Relaxed structures: Cu2V2O7

Shear strain was applied to Cu2V2O7 between [100] and [010]. The strain is the decrease of the right angle between them, in hundredths of a radian. Indices refer to the conventional cell of the ordered crystal (C2/m). Only the atoms relaxed in the strained cells.

Cu2V2O7 (C2/m), +1.12% shear strain between [100] and [010], spin-polarized, relaxed in PBE (VASP):
11
Lattice="4.3254 -4.1381 -0.0006 4.3721 4.1868 -0.0006 -2.6063 -0.0146 4.7465" pbc="T T T"
V 6.957 0.046 0.354
O 2.637 0.015 1.189
O 2.201 -2.768 1.257
O 2.254 2.808 1.25
Cu 3.029 -1.483 2.376
Cu 3.062 1.517 2.37
O 3.838 -2.774 3.495
O 3.891 2.802 3.488
O 3.453 0.019 3.557
V -0.866 -0.012 4.391
O -2.606 -0.015 4.746

Cu2V2O7 (C2/m), +2.25% shear strain between [100] and [010], spin-polarized, relaxed in PBE (VASP):
11
Lattice="4.3019 -4.1136 -0.0006 4.3956 4.2114 -0.0006 -2.6063 -0.0293 4.7465" pbc="T T T"
V 6.957 0.092 0.354
O 2.637 0.03 1.189
O 2.281 2.828 1.247
O 2.174 -2.748 1.26
Cu 3.014 -1.466 2.379
Cu 3.078 1.534 2.367
O 3.811 -2.759 3.498
O -0.478 -1.395 3.486
O 3.453 0.039 3.557
V -0.866 -0.024 4.391
O -2.606 -0.029 4.746

Cu2V2O7 (C2/m), +3.38% shear strain between [100] and [010], spin-polarized, relaxed in PBE (VASP):
11
Lattice="4.2784 -4.089 -0.0006 4.4191 4.236 -0.0006 -2.6063 -0.044 4.7465" pbc="T T T"
V 6.957 0.138 0.354
O 2.637 0.044 1.189
O 2.308 2.848 1.244
O 2.148 -2.728 1.262
Cu 2.998 -1.448 2.381
Cu 3.093 1.551 2.364
O 3.784 -2.745 3.501
O -0.476 -1.406 3.484
O 3.453 0.058 3.557
V -0.866 -0.035 4.391
O -2.606 -0.044 4.746
